Relaxed structures: YSc2Al2N5

In YSc2Al2N5, every Al atom was replaced by B, Ga or In. Each began in the structure of YSc2Al2N5, and the atoms and the lattice relaxed within its symmetry.

YSc2In2N5 (Immm), relaxed in PBEsol (VASP):
{"group": "Immm", "cell": {"a": 3.269, "b": 4.657, "c": 16.297}, "sites": [["In", "4i", 0, 0, 0.1042], ["N", "2b", 0, 0.5, 0.5], ["N", "4j", 0, 0.5, 0.1063], ["N", "4j", 0, 0.5, 0.2942], ["Sc", "4i", 0, 0, 0.2976], ["Y", "2c", 0, 0, 0.5]]}

YSc2Ga2N5 (Immm), held on the lattice of YSc2Al2N5, relaxed in PBEsol (VASP):
{"group": "Immm", "cell": {"a": 3.104, "b": 4.514, "c": 15.565}, "sites": [["Ga", "4i", 0, 0, 0.1035], ["N", "2b", 0, 0.5, 0.5], ["N", "4j", 0, 0.5, 0.1084], ["N", "4j", 0, 0.5, 0.3045], ["Sc", "4i", 0, 0, 0.2975], ["Y", "2c", 0, 0, 0.5]]}
